Relaxed structures: CdHgZnS3

Films of CdHgZnS3 with (11-20) faces were cut to different thicknesses. Each has the bulk's composition, and bare surfaces. Indices refer to the conventional cell of the ordered crystal (P3m1). The in-plane lattice was held at the bulk's, and all atoms relaxed.

The (11-20) surface of CdHgZnS3 (P3m1), 4.0 Å film, relaxed in PBEsol (VASP):
12
Lattice="9.95 0 0 0 6.9446 0 0 0 15.0047" pbc="T T F"
S 5.627 6.067 6.207
S 2.244 3.533 6.27
S 9.148 1.317 6.528
Cd 3.373 5.564 7.098
Hg 6.789 1.087 7.248
Zn 0.182 3.266 7.156
Hg 6.789 4.56 7.757
Zn 0.182 6.738 7.849
Cd 3.373 2.092 7.906
S 9.148 4.789 8.476
S 2.244 0.061 8.735
S 5.627 2.595 8.798

The (11-20) surface of CdHgZnS3 (P3m1), 6.0 Å film, relaxed in PBEsol (VASP):
18
Lattice="9.95 0 0 0 6.9446 0 0 0 17.0095" pbc="T T F"
S 5.775 5.766 6.23
S 2.264 3.472 6.313
S 9.29 1.276 6.538
Hg 6.892 0.921 6.835
Cd 3.385 5.599 6.783
Zn 0.136 3.346 7.029
S 2.301 0.094 8.505
Zn 9.914 0.158 8.505
S 5.648 2.406 8.505
Cd 3.112 2.493 8.505
Hg 6.46 4.821 8.505
S 9.122 4.826 8.505
Zn 0.136 3.346 9.981
Hg 6.892 0.921 10.175
Cd 3.385 5.599 10.227
S 9.29 1.276 10.471
S 2.264 3.472 10.697
S 5.775 5.766 10.779

The (11-20) surface of CdHgZnS3 (P3m1), 8.0 Å film, relaxed in PBEsol (VASP):
24
Lattice="9.95 0 0 0 6.9446 0 0 0 19.0142" pbc="T T F"
S 5.725 5.865 6.136
S 2.258 3.485 6.245
S 9.276 1.245 6.593
Cd 3.393 5.565 6.904
Hg 6.874 0.929 7.006
Zn 0.195 3.279 7.129
Hg 6.643 4.685 8.136
Cd 3.206 2.385 8.276
Zn 9.924 0.08 8.469
S 2.302 0.052 8.599
S 5.7 2.403 8.64
S 9.179 4.751 8.579
S 9.179 1.278 10.435
S 2.302 3.525 10.415
S 5.7 5.875 10.374
Zn 9.924 3.552 10.545
Cd 3.206 5.857 10.738
Hg 6.643 1.213 10.878
Zn 0.195 6.751 11.885
Hg 6.874 4.401 12.009
Cd 3.393 2.093 12.111
S 9.276 4.718 12.421
S 2.258 0.012 12.77
S 5.725 2.393 12.878
